Trigonal La2Zn3 from first principles

La2Zn3 was built from La2Au3 (R-3m) by replacing Au by Zn.

How was it computed?
Structure relaxed by PBEsol in a DFT program. Relaxed separately: the hybrid HSE06.

Computing times, on virtual CPUs of a shared AMD EPYC server
Method | k-points | One run
PBEsol | 9×9×9 | 29 s on 1 CPU
HSE12s | 7×7×7 | 40 s on 4 CPUs
HSE06 | 7×7×7 | 39 s on 4 CPUs
One run is the wall time to compute the 5-atom cell from scratch, at fixed geometry with those k-points, plus any analysis of its bands, orbitals and charges, which differs between methods.

The plasma energy is the unscreened one, from the bands' slopes on the Fermi surface, which was sampled on a fine grid of its own, and not on the k-mesh. It is not the plasmon's energy, which is shifted by transitions between bands. Among metals that have been measured, Drude fits to optical data mostly come within 10% of such values for simple and noble metals. They are up to about 40% lower for transition metals and their compounds, and lower still for strongly correlated ones. The mean over directions is a root mean square. The resistivity is only the part that phonons cause in a perfect, ordered crystal, by the Boltzmann equation with harmonic phonons and no thermal expansion. In tests, half of 74 compounds measured 1.1 to 2 times r2SCAN's value, or 1.2 to 2.1 times PBEsol's, in part from their defects. A quarter measured more, carbides often several times as much, and a few about a third less than was computed. The mean over directions is the inverse of the mean conductivity, and is near a polycrystal's value. HSE06 tends to make a metal's bands too wide and its moments too large, so a GGA is often nearer to measurement.

Where are the atoms?
Trigonal, R-3m (No. 166, hexagonal axes), with a = 4.825 Å, c = 16.977 Å
La 6c (0, 0, 0.4107)
Zn 3a (0, 0, 0), 6c (0, 0, 0.1711)

What does the calculation predict?
Property | Method and value
Formation energy (eV/atom) | PBEsol gives −0.232, HSE06 gives −0.278
Volume per atom (Å³) | PBEsol gives 22.82, HSE06 gives 24.54
Resistivity from phonons at 300 K (mean over directions), in μΩ cm | PBEsol gives 52.0
Drude plasma energy (mean over directions), in eV | PBEsol gives 3.17

It has no band gap in PBEsol. It has none in HSE12s or HSE06 either. r2SCAN+SOC in a DFT program has no result, as it relaxes the crystal to another structure.

What is known of its stability?
At 0 K, PBEsol finds no imaginary vibration in a supercell of 135 atoms.